Relaxed structures: Ta3In

In Ta3In, a fraction x of the Ta atoms was replaced by Nb. Every composition used one cell of 8 atoms with 6 of these sites, and the atoms and the lattice relaxed.

Ta3In (P4/mmm), relaxed in optB88-vdW (SIESTA):
{"group": "P4/mmm", "cell": {"a": 3.435, "c": 6.474}, "sites": [["In", "1b", 0, 0, 0.5], ["Ta", "1a", 0, 0, 0], ["Ta", "2h", 0.5, 0.5, 0.2258]]}

Ta5NbIn2 (I4/mmm), relaxed in PBEsol (our DFT code):
{"group": "I4/mmm", "cell": {"a": 4.824, "c": 12.628}, "sites": [["In", "4e", 0, 0, 0.2495], ["Nb", "2a", 0, 0, 0], ["Ta", "2b", 0, 0, 0.5], ["Ta", "8g", 0, 0.5, 0.115]]}

Ta5NbIn2 (I4/mmm), relaxed in HSE06 (our DFT code):
{"group": "I4/mmm", "cell": {"a": 4.854, "c": 12.707}, "sites": [["In", "4e", 0, 0, 0.2495], ["Nb", "2a", 0, 0, 0], ["Ta", "2b", 0, 0, 0.5], ["Ta", "8g", 0, 0.5, 0.1144]]}

Ta5NbIn2 (I4/mmm), relaxed in HISS (our DFT code):
{"group": "I4/mmm", "cell": {"a": 4.847, "c": 12.644}, "sites": [["In", "4e", 0, 0, 0.2496], ["Nb", "2a", 0, 0, 0], ["Ta", "2b", 0, 0, 0.5], ["Ta", "8g", 0, 0.5, 0.1151]]}

Ta5NbIn2 (I4/mmm), relaxed in optB88-vdW (SIESTA):
{"group": "I4/mmm", "cell": {"a": 4.862, "c": 12.932}, "sites": [["In", "4e", 0, 0, 0.2493], ["Nb", "2a", 0, 0, 0], ["Ta", "2b", 0, 0, 0.5], ["Ta", "8g", 0, 0.5, 0.1124]]}

Ta3Nb3In2 (I4mm), relaxed in PBEsol (our DFT code):
{"group": "I4mm", "cell": {"a": 4.816, "c": 12.662}, "sites": [["In", "4b", 0, 0.5, 0.2499], ["Nb", "2a", 0, 0, 0.1157], ["Nb", "2a", 0, 0, 0.3839], ["Nb", "2a", 0, 0, 0.6166], ["Ta", "2a", 0, 0, 0.8845], ["Ta", "4b", 0, 0.5, 0.4997]]}

Ta3Nb3In2 (I4mm), relaxed in HSE06 (our DFT code):
{"group": "I4mm", "cell": {"a": 4.835, "c": 12.806}, "sites": [["In", "4b", 0, 0.5, 0.2498], ["Nb", "2a", 0, 0, 0.1149], ["Nb", "2a", 0, 0, 0.3848], ["Nb", "2a", 0, 0, 0.6159], ["Ta", "2a", 0, 0, 0.8853], ["Ta", "4b", 0, 0.5, 0.4998]]}

Ta3Nb3In2 (I4mm), relaxed in HISS (our DFT code):
{"group": "I4mm", "cell": {"a": 4.831, "c": 12.732}, "sites": [["In", "4b", 0, 0.5, 0.2498], ["Nb", "2a", 0, 0, 0.1157], ["Nb", "2a", 0, 0, 0.3839], ["Nb", "2a", 0, 0, 0.6167], ["Ta", "2a", 0, 0, 0.8845], ["Ta", "4b", 0, 0.5, 0.4998]]}

Ta3Nb3In2 (I4mm), relaxed in optB88-vdW (SIESTA):
{"group": "I4mm", "cell": {"a": 4.851, "c": 12.968}, "sites": [["In", "4b", 0, 0.5, 0.2498], ["Nb", "2a", 0, 0, 0.1134], ["Nb", "2a", 0, 0, 0.3861], ["Nb", "2a", 0, 0, 0.6144], ["Ta", "2a", 0, 0, 0.8872], ["Ta", "4b", 0, 0.5, 0.4996]]}

TaNb5In2 (I4/mmm), relaxed in PBEsol (our DFT code):
{"group": "I4/mmm", "cell": {"a": 4.816, "c": 12.66}, "sites": [["In", "4e", 0, 0, 0.2496], ["Nb", "2a", 0, 0, 0], ["Nb", "8g", 0, 0.5, 0.1154], ["Ta", "2b", 0, 0, 0.5]]}

TaNb5In2 (I4/mmm), relaxed in HSE06 (our DFT code):
{"group": "I4/mmm", "cell": {"a": 4.834, "c": 12.809}, "sites": [["In", "4e", 0, 0, 0.2495], ["Nb", "2a", 0, 0, 0], ["Nb", "8g", 0, 0.5, 0.1138], ["Ta", "2b", 0, 0, 0.5]]}

TaNb5In2 (I4/mmm), relaxed in HISS (our DFT code):
{"group": "I4/mmm", "cell": {"a": 4.832, "c": 12.751}, "sites": [["In", "4e", 0, 0, 0.2496], ["Nb", "2a", 0, 0, 0], ["Nb", "8g", 0, 0.5, 0.1147], ["Ta", "2b", 0, 0, 0.5]]}

TaNb5In2 (I4/mmm), relaxed in optB88-vdW (SIESTA):
{"group": "I4/mmm", "cell": {"a": 4.855, "c": 12.951}, "sites": [["In", "4e", 0, 0, 0.2494], ["Nb", "2a", 0, 0, 0], ["Nb", "8g", 0, 0.5, 0.1134], ["Ta", "2b", 0, 0, 0.5]]}

Nb3In (P4/mmm), relaxed in optB88-vdW (SIESTA):
{"group": "P4/mmm", "cell": {"a": 3.435, "c": 6.466}, "sites": [["In", "1b", 0, 0, 0.5], ["Nb", "1a", 0, 0, 0], ["Nb", "2h", 0.5, 0.5, 0.2259]]}
